Relaxed structures: Ga2Al3As5

Films of Ga2Al3As5 with (11-20) faces were cut to different thicknesses. Each has the bulk's composition, and bare surfaces. Indices refer to the conventional cell of the ordered crystal (R3m). On the cubic axes of the simpler crystal in which Al and Ga aren't told apart, (11-20) is of the type {110}. The in-plane lattice was held at the bulk's, and all atoms relaxed.

The (11-20) surface of Ga2Al3As5 (R3m), 4.1 Å film, relaxed in PBE (Quantum ESPRESSO):
20
Lattice="16.7278 -0.0001 0 -0.9856 6.9635 0 0 0 15.0295" pbc="T T F"
As 10.958 0.207 6.265
As 4.101 1.555 6.263
As 13.929 2.98 6.252
As 7.033 4.369 6.268
As 0.175 5.736 6.254
Ga 13.128 0.865 7.238
Ga 16.105 3.612 7.234
Al 6.23 2.266 7.262
Al 9.167 5.071 7.265
Al 2.316 6.415 7.261
Ga 16.597 0.131 7.796
Al 9.659 1.59 7.765
Al 2.809 2.933 7.768
Ga 12.635 4.346 7.792
Al 5.737 5.748 7.767
As 7.526 0.887 8.761
As 0.667 2.254 8.776
As 10.465 3.688 8.765
As 3.608 5.037 8.767
As 13.436 6.462 8.778

The (11-20) surface of Ga2Al3As5 (R3m), 6.1 Å film, relaxed in PBE (Quantum ESPRESSO):
30
Lattice="16.7278 -0.0001 0 -0.9856 6.9635 0 0 0 17.0589" pbc="T T F"
As -0.003 5.946 6.25
As 10.797 0.353 6.278
As 3.921 1.761 6.274
As 13.76 3.148 6.255
As 6.864 4.541 6.28
Ga 13.136 0.843 6.879
Al 6.232 2.259 6.912
Ga 16.102 3.639 6.861
Al 9.179 5.033 6.919
Al 2.312 6.436 6.9
As 7.516 0.887 8.529
Al 10.01 1.181 8.529
As 0.653 2.296 8.529
Al 3.146 2.589 8.529
As 10.468 3.659 8.529
Ga 12.98 3.981 8.529
As 3.582 5.069 8.529
Al 6.077 5.375 8.529
As 13.447 6.459 8.529
Ga -0.772 6.778 8.529
Al 6.232 2.259 10.147
Al 9.179 5.033 10.14
Ga 13.136 0.843 10.18
Ga 16.102 3.639 10.197
Al 2.312 6.436 10.159
As 10.797 0.353 10.781
As 3.921 1.761 10.785
As 13.76 3.148 10.803
As 6.864 4.541 10.779
As -0.003 5.946 10.809

The (11-20) surface of Ga2Al3As5 (R3m), 8.1 Å film, relaxed in PBE (Quantum ESPRESSO):
40
Lattice="16.7278 -0.0001 0 -0.9856 6.9635 0 0 0 19.0884" pbc="T T F"
As 3.926 1.755 6.25
As 13.757 3.151 6.234
As -0.005 5.941 6.229
As 10.795 0.355 6.254
As 6.864 4.54 6.26
Ga 13.09 0.895 6.982
Al 6.187 2.307 7.023
Ga 16.057 3.682 6.966
Al 9.13 5.087 7.028
Al 2.263 6.484 7.011
Al 9.948 1.265 8.405
Al 3.073 2.665 8.396
Ga 12.902 4.063 8.404
Al 6.01 5.452 8.404
Ga -0.865 6.856 8.395
As 7.476 0.936 8.589
As 0.606 2.342 8.584
As 10.421 3.713 8.588
As 3.541 5.115 8.59
As 13.39 6.512 8.584
As 10.914 0.231 10.5
As 4.033 1.634 10.498
As 13.883 3.03 10.504
As 6.983 4.418 10.5
As 0.113 5.823 10.505
Ga 13.394 0.582 10.684
Al 6.503 1.97 10.685
Ga -0.372 3.374 10.693
Al 9.455 4.747 10.683
Al 2.58 6.147 10.693
Ga 16.55 0.2 12.123
Al 9.623 1.606 12.06
Al 2.756 3.002 12.078
Ga 12.597 4.377 12.106
Al 5.694 5.789 12.066
As 7.357 1.058 12.829
As 10.302 3.837 12.834
As 3.433 5.237 12.839
As 0.488 2.459 12.86
As 13.265 6.632 12.855
